Relaxed structures: NaBaHfNbO6

In NaBaHfNbO6, one Nb atom in 4 was replaced by Ta or W. All runs used one cell of 40 atoms, in which the atoms and the lattice relaxed.

Ta substituting for Nb in NaBaHfNbO6 (F-43m), 1 in 4, relaxed in r2SCAN (VASP):
{"group": "P-43m", "cell": {"a": 8.131}, "sites": [["Ba", "4e", 0.2497, 0.2497, 0.7503], ["Hf", "1a", 0, 0, 0], ["Hf", "3c", 0, 0.5, 0.5], ["Na", "4e", 0.2498, 0.2498, 0.2498], ["Nb", "3d", 0, 0, 0.5], ["O", "6f", 0, 0, 0.2548], ["O", "6g", 0.2548, 0.5, 0.5], ["O", "12h", 0, 0.2451, 0.5], ["Ta", "1b", 0.5, 0.5, 0.5]]}

Ta substituting for Nb in NaBaHfNbO6 (F-43m), 1 in 4, relaxed in PBEsol (VASP):
{"group": "P-43m", "cell": {"a": 8.107}, "sites": [["Ba", "4e", 0.2497, 0.2497, 0.7503], ["Hf", "1a", 0, 0, 0], ["Hf", "3c", 0, 0.5, 0.5], ["Na", "4e", 0.2496, 0.2496, 0.2496], ["Nb", "3d", 0, 0, 0.5], ["O", "6f", 0, 0, 0.2549], ["O", "6g", 0.2546, 0.5, 0.5], ["O", "12h", 0, 0.245, 0.5], ["Ta", "1b", 0.5, 0.5, 0.5]]}

W substituting for Nb in NaBaHfNbO6 (F-43m), 1 in 4, spin-polarized, relaxed in r2SCAN (VASP):
{"group": "P-43m", "cell": {"a": 8.116}, "sites": [["Ba", "4e", 0.249, 0.249, 0.751], ["Hf", "1a", 0, 0, 0], ["Hf", "3c", 0, 0.5, 0.5], ["Na", "4e", 0.2434, 0.2434, 0.2434], ["Nb", "3d", 0, 0, 0.5], ["O", "6f", 0, 0, 0.2545], ["O", "6g", 0.2596, 0.5, 0.5], ["O", "12h", 0, 0.2462, 0.5], ["W", "1b", 0.5, 0.5, 0.5]]}

W substituting for Nb in NaBaHfNbO6 (F-43m), 1 in 4, spin-polarized, relaxed in PBEsol (VASP):
{"group": "P-43m", "cell": {"a": 8.093}, "sites": [["Ba", "4e", 0.2488, 0.2488, 0.7512], ["Hf", "1a", 0, 0, 0], ["Hf", "3c", 0, 0.5, 0.5], ["Na", "4e", 0.2436, 0.2436, 0.2436], ["Nb", "3d", 0, 0, 0.5], ["O", "6f", 0, 0, 0.2546], ["O", "6g", 0.2594, 0.5, 0.5], ["O", "12h", 0, 0.246, 0.5], ["W", "1b", 0.5, 0.5, 0.5]]}
